Relaxed structures: K2O

One point defect at a time was put into K2O: O vacancy; K vacancy; Cu interstitial. The perfect cell has 48 atoms. Its lattice was held, and the atoms relaxed.

A neutral O vacancy in K2O (Fm-3m), 48-atom cell, relaxed in r2SCAN:
{"group": "Im-3m", "cell": {"a": 12.728}, "sites": [["K", "16f", 0.1346, 0.1346, 0.1346], ["K", "48k", 0.123, 0.3759, 0.3759], ["O", "6b", 0, 0, 0.5], ["O", "24h", 0, 0.2524, 0.2524]]}

A neutral O vacancy in K2O (Fm-3m), 48-atom cell, relaxed in PBEsol:
{"group": "Im-3m", "cell": {"a": 12.67}, "sites": [["K", "16f", 0.1343, 0.1343, 0.1343], ["K", "48k", 0.123, 0.3758, 0.3758], ["O", "6b", 0, 0, 0.5], ["O", "24h", 0, 0.2521, 0.2521]]}

A neutral O vacancy in K2O (Fm-3m), 48-atom cell, relaxed in r2SCAN+D4:
{"group": "Im-3m", "cell": {"a": 12.693}, "sites": [["K", "16f", 0.1345, 0.1345, 0.1345], ["K", "48k", 0.1231, 0.3759, 0.3759], ["O", "6b", 0, 0, 0.5], ["O", "24h", 0, 0.2524, 0.2524]]}

A neutral K vacancy in K2O (Fm-3m), 48-atom cell, spin-polarized, relaxed in r2SCAN:
{"group": "I-43m", "cell": {"a": 12.728}, "sites": [["K", "6b", 0, 0, 0.5], ["K", "8c", 0.2439, 0.2439, 0.7561], ["K", "12d", 0, 0.25, 0.5], ["K", "12e", 0, 0, 0.2297], ["K", "24g", 0.005, 0.2514, 0.2514], ["O", "8c", 0.1355, 0.1355, 0.1355], ["O", "24g", 0.1231, 0.1231, 0.6269]]}

A neutral K vacancy in K2O (Fm-3m), 48-atom cell, spin-polarized, relaxed in PBEsol:
{"group": "I-43m", "cell": {"a": 12.67}, "sites": [["K", "6b", 0, 0, 0.5], ["K", "8c", 0.2438, 0.2438, 0.7562], ["K", "12d", 0, 0.25, 0.5], ["K", "12e", 0, 0, 0.229], ["K", "24g", 0.0055, 0.2514, 0.2514], ["O", "8c", 0.1355, 0.1355, 0.1355], ["O", "24g", 0.1232, 0.1232, 0.6269]]}

A neutral K vacancy in K2O (Fm-3m), 48-atom cell, spin-polarized, relaxed in r2SCAN+D4:
{"group": "I-43m", "cell": {"a": 12.693}, "sites": [["K", "6b", 0, 0, 0.5], ["K", "8c", 0.244, 0.244, 0.756], ["K", "12d", 0, 0.25, 0.5], ["K", "12e", 0, 0, 0.2296], ["K", "24g", 0.0049, 0.2514, 0.2514], ["O", "8c", 0.1354, 0.1354, 0.1354], ["O", "24g", 0.1231, 0.1231, 0.627]]}

A neutral Cu interstitial in K2O (Fm-3m), 48-atom cell, spin-polarized, relaxed in r2SCAN:
{"group": "I4mm", "cell": {"a": 12.728, "c": 12.728}, "sites": [["Cu", "2a", 0, 0, 0.7774], ["K", "8c", 0.1229, 0.1229, 0.3812], ["K", "8c", 0.1234, 0.1234, 0.1359], ["K", "8c", 0.1381, 0.1381, 0.6148], ["K", "8c", 0.1422, 0.1422, 0.8993], ["K", "16e", 0.1216, 0.3772, 0.3774], ["K", "16e", 0.1225, 0.3763, 0.1305], ["O", "2a", 0, 0, 0.2572], ["O", "2a", 0, 0, 0.6413], ["O", "4b", 0, 0.5, 0.2533], ["O", "8c", 0.2458, 0.2458, 0.2573], ["O", "8d", 0, 0.2538, 0.01], ["O", "8d", 0, 0.2599, 0.4991]]}

A neutral Cu interstitial in K2O (Fm-3m), 48-atom cell, spin-polarized, relaxed in PBEsol:
{"group": "I4mm", "cell": {"a": 12.67, "c": 12.67}, "sites": [["Cu", "2a", 0, 0, 0.782], ["K", "8c", 0.1232, 0.1232, 0.3807], ["K", "8c", 0.1233, 0.1233, 0.1357], ["K", "8c", 0.1373, 0.1373, 0.6156], ["K", "8c", 0.1421, 0.1421, 0.8991], ["K", "16e", 0.1214, 0.3769, 0.3772], ["K", "16e", 0.1226, 0.3763, 0.13], ["O", "2a", 0, 0, 0.2571], ["O", "2a", 0, 0, 0.6453], ["O", "4b", 0, 0.5, 0.2531], ["O", "8c", 0.2458, 0.2458, 0.2571], ["O", "8d", 0, 0.254, 0.0098], ["O", "8d", 0, 0.2594, 0.4989]]}

A neutral Cu interstitial in K2O (Fm-3m), 48-atom cell, spin-polarized, relaxed in r2SCAN+D4:
{"group": "I4mm", "cell": {"a": 12.693, "c": 12.693}, "sites": [["Cu", "2a", 0, 0, 0.7771], ["K", "8c", 0.1229, 0.1229, 0.3813], ["K", "8c", 0.1234, 0.1234, 0.1358], ["K", "8c", 0.1383, 0.1383, 0.6148], ["K", "8c", 0.1421, 0.1421, 0.8992], ["K", "16e", 0.1216, 0.3772, 0.3775], ["K", "16e", 0.1225, 0.3762, 0.1306], ["O", "2a", 0, 0, 0.2571], ["O", "2a", 0, 0, 0.6406], ["O", "4b", 0, 0.5, 0.2533], ["O", "8c", 0.2458, 0.2458, 0.2574], ["O", "8d", 0, 0.2537, 0.01], ["O", "8d", 0, 0.26, 0.4992]]}
